Relaxed structures: Mg2SSe

Films of Mg2SSe with (11-20) faces were cut to different thicknesses. Each has the bulk's composition, and bare surfaces. Indices refer to the conventional cell of the ordered crystal (R-3m). On the cubic axes of the simpler crystal in which S and Se aren't told apart, (11-20) is of the type {110}. The in-plane lattice was held at the bulk's, and all atoms relaxed.

The (11-20) surface of Mg2SSe (R-3m), 3.8 Å film, relaxed in PBEsol (VASP):
8
Lattice="6.5101 0 0 -2.1682 6.1356 0 0 0 14.8784" pbc="T T F"
Se 3.255 0 6.214
S -1.084 3.068 6.444
Mg 1.036 1.59 6.988
Mg 3.306 4.546 6.988
Mg 4.39 1.478 7.891
Mg -0.048 4.657 7.891
S 0 0 8.434
Se 2.171 3.068 8.665

The (11-20) surface of Mg2SSe (R-3m), 5.6 Å film, relaxed in PBEsol (VASP):
12
Lattice="6.5101 0 0 -2.1682 6.1356 0 0 0 16.7569" pbc="T T F"
Se 3.255 0 6.4
S -1.084 3.068 6.552
Mg 0.973 1.563 6.673
Mg 3.369 4.573 6.673
S 0 0 8.378
Mg 4.374 1.523 8.378
Se 2.171 3.068 8.378
Mg -0.032 4.612 8.378
Mg 0.973 1.563 10.084
Mg 3.369 4.573 10.084
S -1.084 3.068 10.205
Se 3.255 0 10.357

The (11-20) surface of Mg2SSe (R-3m), 7.5 Å film, relaxed in PBEsol (VASP):
16
Lattice="6.5101 0 0 -2.1682 6.1356 0 0 0 18.6353" pbc="T T F"
Se 3.255 0 6.266
S -1.084 3.068 6.477
Mg 1.01 1.55 6.811
Mg 3.332 4.586 6.811
Mg 4.384 1.508 8.076
Mg -0.042 4.628 8.076
S 0 0 8.4
Se 2.171 3.068 8.479
Se 3.255 0 10.156
S -1.084 3.068 10.235
Mg 1.042 1.56 10.56
Mg 3.3 4.576 10.56
Mg 4.416 1.518 11.825
Mg -0.074 4.618 11.825
S 0 0 12.158
Se 2.171 3.068 12.37

The (11-20) surface of Mg2SSe (R-3m), 9.4 Å film, relaxed in PBEsol (VASP):
20
Lattice="6.5101 0 0 -2.1682 6.1356 0 0 0 20.5138" pbc="T T F"
Se 3.255 0 6.351
S -1.084 3.068 6.535
Mg 1.003 1.557 6.735
Mg 3.339 4.578 6.735
Mg 4.376 1.531 8.237
Mg -0.034 4.604 8.237
S 0 0 8.381
Se 2.171 3.068 8.412
Se 3.255 0 10.257
Mg 0.977 1.517 10.257
S -1.084 3.068 10.257
Mg 3.365 4.619 10.257
S 0 0 12.133
Se 2.171 3.068 12.102
Mg 4.376 1.531 12.277
Mg -0.034 4.604 12.277
Mg 1.003 1.557 13.779
Mg 3.339 4.578 13.779
S -1.084 3.068 13.979
Se 3.255 0 14.163
